Relaxed structures: In2Te5

Sheets with different numbers of layers were taken from layered In2Te5, stacked as in the bulk. Each sheet stands free in vacuum, and its atoms and in-plane lattice relaxed.

In2Te5 (C2/m), relaxed in rVV10 (our DFT code):
{"group": "C2/m", "cell": {"a": 13.566, "b": 4.432, "c": 9.956, "beta": 123.68}, "sites": [["In", "4i", 0.1144, 0.5, 0.4007], ["Te", "2a", 0, 0, 0], ["Te", "4i", 0.1053, 0.5, 0.8968], ["Te", "4i", 0.1794, 0, 0.624]]}

In2Te5 (C2/m), relaxed in r2SCAN+D3(BJ)-ATM (our DFT code):
{"group": "C2/m", "cell": {"a": 13.706, "b": 4.335, "c": 10.047, "beta": 124.53}, "sites": [["In", "4i", 0.1168, 0.5, 0.398], ["Te", "2a", 0, 0, 0], ["Te", "4i", 0.0987, 0.5, 0.8945], ["Te", "4i", 0.1794, 0, 0.6165]]}

A sheet of In2Te5 (C2/m), 1 layer, relaxed in HSE06+D3 (VASP):
7
Lattice="8.6637 0.0624 0 -1.1015 4.1656 0 0 0 17.2086" pbc="T T F"
Te 7.521 1.989 6.579
Te 2.811 2.972 6.858
In 5.032 1.33 7.49
Te 0 0 8.604
In 2.531 2.898 9.718
Te 4.752 1.256 10.35
Te 0.041 2.239 10.63

A sheet of In2Te5 (C2/m), 1 layer, relaxed in rVV10 (our DFT code):
7
Lattice="8.625 0.0044 0 -1.125 4.2548 0 0 0 17.2086" pbc="T T F"
Te 7.529 1.991 6.5
Te 2.693 2.988 6.848
In 4.979 1.317 7.424
Te 0 0 8.604
In 2.521 2.943 9.785
Te 4.807 1.271 10.36
Te -0.029 2.268 10.709

A sheet of In2Te5 (C2/m), 1 layer, relaxed in r2SCAN+D3(BJ) (our DFT code):
7
Lattice="8.6084 0.0403 0 -1.1052 4.1796 0 0 0 17.2086" pbc="T T F"
Te 7.48 1.978 6.544
Te 2.768 2.968 6.856
In 4.995 1.321 7.487
Te 0 0 8.604
In 2.508 2.899 9.721
Te 4.736 1.252 10.352
Te 0.023 2.242 10.665

A sheet of In2Te5 (C2/m), 1 layer, relaxed in r2SCAN+D3(BJ)-ATM (our DFT code):
7
Lattice="8.6185 0.042 0 -1.1056 4.1813 0 0 0 17.2086" pbc="T T F"
Te 7.487 1.98 6.546
Te 2.774 2.97 6.856
In 5.001 1.322 7.488
Te 0 0 8.604
In 2.512 2.901 9.721
Te 4.739 1.253 10.352
Te 0.026 2.244 10.662

A sheet of In2Te5 (C2/m), 2 layers, relaxed in HSE06+D3 (VASP):
14
Lattice="8.6567 0.0599 0 -1.1018 4.1668 0 0 0 23.9136" pbc="T T F"
Te 7.489 1.98 6.493
Te 2.775 2.963 6.756
In 4.997 1.321 7.393
Te 7.522 4.218 8.522
In 2.489 2.887 9.611
Te 4.712 1.246 10.252
Te 0.005 2.23 10.545
Te 6.011 3.818 13.369
Te 2.406 0.636 13.662
In 3.527 3.162 14.303
Te 7.151 1.891 15.391
In 2.121 0.561 16.521
Te 3.241 3.086 17.157
Te 7.184 4.129 17.421

A sheet of In2Te5 (C2/m), 2 layers, relaxed in rVV10 (our DFT code):
14
Lattice="8.6473 0.0026 0 -1.1289 4.2693 0 0 0 23.9136" pbc="T T F"
Te 7.546 1.995 6.511
Te 2.701 2.998 6.822
In 4.988 1.319 7.412
Te 7.511 4.27 8.619
In 2.507 2.947 9.75
Te 4.791 1.267 10.354
Te -0.034 2.275 10.721
Te 6.002 3.871 13.192
Te 2.307 0.61 13.56
In 3.462 3.199 14.164
Te 7.105 1.879 15.294
In 2.11 0.558 16.501
Te 3.268 3.148 17.092
Te 7.07 4.153 17.402

A sheet of In2Te5 (C2/m), 2 layers, relaxed in r2SCAN+D3(BJ) (our DFT code):
14
Lattice="8.6055 0.0367 0 -1.1065 4.1848 0 0 0 23.9136" pbc="T T F"
Te 7.47 1.975 6.526
Te 2.752 2.966 6.828
In 4.981 1.317 7.456
Te 7.485 4.218 8.591
In 2.487 2.896 9.69
Te 4.719 1.248 10.323
Te 0.003 2.239 10.647
Te 5.961 3.815 13.267
Te 2.352 0.622 13.59
In 3.477 3.158 14.224
Te 7.085 1.873 15.323
In 2.089 0.552 16.458
Te 3.212 3.088 17.086
Te 7.1 4.116 17.388

A sheet of In2Te5 (C2/m), 2 layers, relaxed in r2SCAN+D3(BJ)-ATM (our DFT code):
14
Lattice="8.6212 0.0397 0 -1.1071 4.187 0 0 0 23.9136" pbc="T T F"
Te 7.469 1.975 6.508
Te 2.751 2.967 6.81
In 4.98 1.317 7.438
Te 7.49 4.22 8.57
In 2.484 2.897 9.673
Te 4.716 1.247 10.306
Te -0.002 2.239 10.626
Te 5.979 3.821 13.288
Te 2.368 0.626 13.608
In 3.493 3.163 14.241
Te 7.108 1.88 15.343
In 2.105 0.556 16.475
Te 3.227 3.093 17.104
Te 7.13 4.125 17.406

A sheet of In2Te5 (C2/m), 3 layers, relaxed in HSE06+D3 (VASP):
21
Lattice="8.6526 0.0583 0 -1.102 4.1678 0 0 0 30.6186" pbc="T T F"
Te 7.482 1.978 6.41
Te 2.769 2.962 6.674
In 4.99 1.319 7.309
Te 7.513 4.216 8.44
In 2.483 2.886 9.529
Te 4.705 1.244 10.169
Te -0.001 2.229 10.463
Te 5.982 3.811 13.282
Te 2.372 0.627 13.561
In 3.494 3.153 14.203
Te 7.114 1.881 15.309
In 2.082 0.55 16.416
Te 3.203 3.077 17.058
Te 7.144 4.119 17.336
Te 5.577 1.475 20.155
Te 0.87 2.46 20.45
In 3.092 0.818 21.089
Te 5.613 3.714 22.178
In 0.586 2.384 23.31
Te 2.807 0.742 23.945
Te 6.746 1.784 24.209

A sheet of In2Te5 (C2/m), 3 layers, relaxed in rVV10 (our DFT code):
21
Lattice="8.6579 0.0036 0 -1.1298 4.2727 0 0 0 30.6186" pbc="T T F"
Te 7.523 1.989 6.525
Te 2.676 2.993 6.828
In 4.963 1.312 7.421
Te 7.49 4.266 8.631
In 2.48 2.942 9.756
Te 4.766 1.26 10.362
Te -0.06 2.27 10.731
Te 6.011 3.875 13.2
Te 2.308 0.61 13.533
In 3.464 3.202 14.154
Te 7.107 1.879 15.309
In 2.091 0.553 16.464
Te 3.247 3.144 17.085
Te 7.072 4.156 17.419
Te 5.615 1.485 19.887
Te 0.789 2.494 20.257
In 3.075 0.813 20.863
Te 5.594 3.765 21.987
In 0.592 2.442 23.197
Te 2.879 0.761 23.79
Te 6.69 1.769 24.093

A sheet of In2Te5 (C2/m), 3 layers, relaxed in r2SCAN+D3(BJ) (our DFT code):
21
Lattice="8.6048 0.0357 0 -1.107 4.1865 0 0 0 30.6186" pbc="T T F"
Te 7.455 1.971 6.515
Te 2.737 2.963 6.814
In 4.966 1.313 7.443
Te 7.469 4.215 8.579
In 2.472 2.893 9.676
Te 4.703 1.244 10.31
Te -0.012 2.236 10.635
Te 5.951 3.813 13.249
Te 2.337 0.618 13.563
In 3.464 3.155 14.193
Te 7.07 1.869 15.309
In 2.071 0.548 16.426
Te 3.198 3.085 17.056
Te 7.081 4.112 17.369
Te 5.547 1.467 19.984
Te 0.832 2.46 20.309
In 3.063 0.81 20.943
Te 5.564 3.711 22.039
In 0.569 2.39 23.176
Te 2.798 0.74 23.804
Te 6.685 1.767 24.104

A sheet of In2Te5 (C2/m), 3 layers, relaxed in r2SCAN+D3(BJ)-ATM (our DFT code):
21
Lattice="8.6186 0.0385 0 -1.1073 4.1879 0 0 0 30.6186" pbc="T T F"
Te 7.451 1.97 6.459
Te 2.733 2.963 6.76
In 4.962 1.312 7.389
Te 7.47 4.216 8.523
In 2.465 2.892 9.624
Te 4.697 1.242 10.257
Te -0.02 2.235 10.58
Te 5.958 3.816 13.247
Te 2.343 0.619 13.561
In 3.47 3.158 14.192
Te 7.082 1.873 15.309
In 2.075 0.549 16.427
Te 3.202 3.087 17.058
Te 7.098 4.117 17.372
Te 5.565 1.472 20.039
Te 0.848 2.465 20.361
In 3.08 0.814 20.995
Te 5.586 3.717 22.096
In 0.583 2.395 23.229
Te 2.812 0.744 23.858
Te 6.713 1.775 24.16

A sheet of In2Te5 (C2/m), 4 layers, relaxed in HSE06+D3 (VASP):
28
Lattice="8.6684 0.0619 0 -1.1023 4.1688 0 0 0 37.3236" pbc="T T F"
Te 7.482 1.978 6.385
Te 2.768 2.962 6.646
In 4.989 1.319 7.283
Te 7.52 4.218 8.413
In 2.481 2.886 9.501
Te 4.703 1.244 10.142
Te -0.005 2.229 10.434
Te 5.983 3.812 13.227
Te 2.374 0.628 13.504
In 3.495 3.154 14.149
Te 7.12 1.883 15.252
In 2.078 0.549 16.358
Te 3.2 3.076 17.002
Te 7.155 4.122 17.277
Te 5.56 1.47 20.046
Te 0.847 2.454 20.322
In 3.071 0.812 20.966
Te 5.595 3.709 22.071
In 0.551 2.376 23.175
Te 2.775 0.734 23.819
Te 6.732 1.78 24.096
Te 4.051 3.301 26.89
Te 0.445 0.118 27.182
In 1.566 2.644 27.822
Te 5.195 1.374 28.91
In 0.16 0.042 30.041
Te 1.279 2.568 30.677
Te 5.233 3.614 30.939

A sheet of In2Te5 (C2/m), 4 layers, relaxed in rVV10 (our DFT code):
28
Lattice="8.6573 0.0021 0 -1.1304 4.2752 0 0 0 37.3236" pbc="T T F"
Te 7.512 1.986 6.513
Te 2.666 2.992 6.818
In 4.952 1.309 7.41
Te 7.478 4.264 8.619
In 2.469 2.94 9.746
Te 4.753 1.257 10.351
Te -0.073 2.268 10.719
Te 5.99 3.871 13.197
Te 2.289 0.605 13.53
In 3.443 3.197 14.151
Te 7.085 1.873 15.307
In 2.071 0.548 16.462
Te 3.227 3.14 17.083
Te 7.05 4.151 17.417
Te 5.61 1.483 19.907
Te 0.776 2.492 20.24
In 3.062 0.81 20.861
Te 5.575 3.761 22.017
In 0.56 2.435 23.173
Te 2.844 0.752 23.794
Te 6.669 1.764 24.127
Te 4.076 3.365 26.605
Te 0.38 0.101 26.972
In 1.534 2.693 27.578
Te 5.182 1.37 28.705
In 0.181 0.048 29.913
Te 1.336 2.64 30.506
Te 5.148 3.648 30.81

A sheet of In2Te5 (C2/m), 4 layers, relaxed in r2SCAN+D3(BJ) (our DFT code):
28
Lattice="8.6073 0.0356 0 -1.1073 4.1879 0 0 0 37.3236" pbc="T T F"
Te 7.44 1.967 6.512
Te 2.722 2.96 6.81
In 4.95 1.309 7.439
Te 7.455 4.211 8.575
In 2.456 2.89 9.672
Te 4.687 1.239 10.305
Te -0.028 2.233 10.63
Te 5.937 3.81 13.241
Te 2.322 0.614 13.552
In 3.448 3.152 14.183
Te 7.056 1.866 15.3
In 2.056 0.544 16.415
Te 3.183 3.082 17.045
Te 7.068 4.109 17.359
Te 5.54 1.465 19.964
Te 0.818 2.457 20.278
In 3.052 0.807 20.909
Te 5.553 3.709 22.023
In 0.553 2.387 23.141
Te 2.787 0.737 23.772
Te 6.672 1.764 24.083
Te 4.029 3.306 26.694
Te 0.421 0.111 27.018
In 1.545 2.649 27.652
Te 5.154 1.363 28.748
In 0.158 0.042 29.885
Te 1.28 2.579 30.514
Te 5.168 3.607 30.812

A sheet of In2Te5 (C2/m), 4 layers, relaxed in r2SCAN+D3(BJ)-ATM (our DFT code):
28
Lattice="8.6187 0.0378 0 -1.1077 4.1893 0 0 0 37.3236" pbc="T T F"
Te 7.441 1.967 6.419
Te 2.724 2.961 6.717
In 4.952 1.309 7.35
Te 7.459 4.213 8.482
In 2.453 2.89 9.579
Te 4.683 1.238 10.216
Te -0.032 2.233 10.538
Te 5.943 3.813 13.202
Te 2.329 0.616 13.513
In 3.454 3.154 14.145
Te 7.066 1.868 15.264
In 2.058 0.544 16.378
Te 3.184 3.083 17.011
Te 7.082 4.114 17.326
Te 5.545 1.466 19.998
Te 0.824 2.459 20.313
In 3.057 0.808 20.945
Te 5.561 3.711 22.06
In 0.554 2.388 23.178
Te 2.787 0.737 23.811
Te 6.683 1.767 24.122
Te 4.04 3.309 26.785
Te 0.432 0.114 27.107
In 1.555 2.652 27.745
Te 5.167 1.366 28.842
In 0.164 0.043 29.974
Te 1.284 2.58 30.607
Te 5.186 3.612 30.905
